Relaxed structures: ZnS

In ZnS, one S atom in 16 was replaced by N, P or Cl. All runs used one cell of 32 atoms, in which the atoms and the lattice relaxed.

N substituting for S in ZnS (F-43m), 1 in 16, relaxed in r2SCAN (VASP):
{"group": "I-43m", "cell": {"a": 10.663}, "sites": [["N", "2a", 0, 0, 0], ["S", "6b", 0, 0, 0.5], ["S", "24g", 0.0018, 0.2462, 0.7538], ["Zn", "8c", 0.106, 0.106, 0.894], ["Zn", "24g", 0.1258, 0.3731, 0.6269]]}

N substituting for S in ZnS (F-43m), 1 in 16, relaxed in PBEsol (VASP):
{"group": "I-43m", "cell": {"a": 10.604}, "sites": [["N", "2a", 0, 0, 0], ["S", "6b", 0, 0, 0.5], ["S", "24g", 0.0019, 0.246, 0.754], ["Zn", "8c", 0.106, 0.106, 0.894], ["Zn", "24g", 0.1257, 0.3729, 0.6271]]}

P substituting for S in ZnS (F-43m), 1 in 16, relaxed in r2SCAN (VASP):
{"group": "I-43m", "cell": {"a": 10.781}, "sites": [["P", "2a", 0, 0, 0], ["S", "6b", 0, 0, 0.5], ["S", "24g", 0.0006, 0.2507, 0.7493], ["Zn", "8c", 0.123, 0.123, 0.877], ["Zn", "24g", 0.1246, 0.1246, 0.3741]]}

Cl substituting for S in ZnS (F-43m), 1 in 16, relaxed in r2SCAN (VASP):
{"group": "I-43m", "cell": {"a": 10.87}, "sites": [["Cl", "2a", 0, 0, 0], ["S", "6b", 0, 0, 0.5], ["S", "24g", 0.0016, 0.2507, 0.2507], ["Zn", "8c", 0.1365, 0.1365, 0.8635], ["Zn", "24g", 0.1238, 0.3756, 0.6244]]}
